Relaxed structures: SnCd2Se2Te

Films of SnCd2Se2Te with (11-20) faces were cut to different thicknesses. Each has the bulk's composition, and bare surfaces. The in-plane lattice was held at the bulk's, and all atoms relaxed.

SnCd2Se2Te (P3m1), relaxed in PBEsol (GPAW):
{"group": "P3m1", "cell": {"a": 4.139, "c": 10.066}, "sites": [["Cd", "1b", "1/3", "2/3", 0.9962], ["Cd", "1c", "2/3", "1/3", 0.6888], ["Se", "1a", 0, 0, 0.8388], ["Se", "1c", "2/3", "1/3", 0.1465], ["Sn", "1a", 0, 0, 0.3197], ["Te", "1b", "1/3", "2/3", 0.51]]}

The (11-20) surface of SnCd2Se2Te (P3m1), 4.2 Å film, relaxed in PBEsol (GPAW):
12
Lattice="10.067 0 0 0 7.1691 0 0 0 15.0995" pbc="T T F"
Se 1.229 5.37 6.032
Te 5.072 3.215 6.259
Se 8.344 1.511 6.431
Sn 6.934 6.184 6.644
Cd 3.482 5.286 7.182
Cd 0.106 3.527 7.503
Cd 0.106 7.111 7.597
Cd 3.482 1.701 7.917
Sn 6.934 2.599 8.455
Se 8.344 5.095 8.669
Te 5.072 6.8 8.84
Se 1.229 1.785 9.067

The (11-20) surface of SnCd2Se2Te (P3m1), 6.3 Å film, relaxed in PBEsol (GPAW):
18
Lattice="10.067 0 0 0 7.1691 0 0 0 17.1989" pbc="T T F"
Te 4.689 3.26 6.324
Sn 7.13 6.328 6.378
Cd 3.203 0.978 6.717
Se 8.549 1.385 6.665
Se 1.64 5.975 6.692
Cd 0.056 3.742 6.884
Cd 0.074 0.051 8.599
Se 1.584 2.376 8.599
Sn 6.561 2.421 8.599
Cd 3.275 4.578 8.599
Se 8.274 4.878 8.599
Te 5.2 6.882 8.599
Cd 0.056 3.742 10.315
Cd 3.203 0.978 10.482
Se 8.549 1.385 10.534
Se 1.64 5.975 10.507
Sn 7.13 6.328 10.821
Te 4.689 3.26 10.875

The (11-20) surface of SnCd2Se2Te (P3m1), 8.4 Å film, relaxed in PBEsol (GPAW):
24
Lattice="10.067 0 0 0 7.1691 0 0 0 19.2984" pbc="T T F"
Te 4.882 3.103 5.978
Se 1.685 5.93 6.492
Sn 6.849 6.297 6.518
Se 8.659 1.277 6.652
Cd 3.125 1.093 6.87
Cd 0.021 3.785 7.134
Cd 3.465 4.548 7.943
Sn 6.714 2.416 8.242
Cd 0.216 7.163 8.359
Se 8.216 5.038 8.466
Te 4.895 7.022 8.661
Se 1.609 2.511 8.763
Se 1.609 6.096 10.535
Te 4.895 3.438 10.638
Se 8.216 1.454 10.832
Cd 0.216 3.578 10.939
Sn 6.714 6.001 11.057
Cd 3.465 0.963 11.355
Cd 0.021 0.2 12.164
Cd 3.125 4.677 12.428
Se 8.659 4.862 12.646
Se 1.685 2.345 12.807
Sn 6.849 2.713 12.781
Te 4.882 6.688 13.32
